Relaxed structures: BiNbC2

Sheets with different numbers of (0001) layers were taken from layered BiNbC2, stacked as in the bulk. Indices refer to the conventional cell of the ordered crystal (R3m). Each sheet stands free in vacuum, and its atoms and in-plane lattice relaxed.

A sheet of BiNbC2 (R3m), 1 layer, relaxed in PBE+D3(BJ) (VASP):
4
Lattice="3.4628 0 0 -1.7314 2.9989 0 0 0 16.7014" pbc="T T F"
Bi 0 0 6.508
C 0 1.999 7.644
Nb 0 1.999 9.73
C 1.731 1 10.18

A sheet of BiNbC2 (R3m), 2 layers, relaxed in PBE+D3(BJ) (VASP):
8
Lattice="3.462 0 0 -1.731 2.9982 0 0 0 23.7649" pbc="T T F"
Bi 0 0 6.449
C 0 1.999 7.587
Nb 0 1.999 9.667
C 1.731 0.999 10.13
Bi 1.731 0.999 13.628
C 0 0 14.767
Nb 0 0 16.848
C 0 1.999 17.301

A sheet of BiNbC2 (R3m), 4 layers, relaxed in PBE+D3(BJ) (VASP):
16
Lattice="3.4624 0 0 -1.7312 2.9985 0 0 0 37.8917" pbc="T T F"
Bi 0 0 6.399
C 0 1.999 7.535
Nb 0 1.999 9.618
C 1.731 1 10.09
Bi 1.731 1 13.545
C 0 0 14.691
Nb 0 0 16.757
C 0 1.999 17.237
Bi 0 1.999 20.66
C 1.731 1 21.806
Nb 1.731 1 23.871
C 0 0 24.351
Bi 0 0 27.796
C 0 1.999 28.938
Nb 0 1.999 31.011
C 1.731 1 31.467
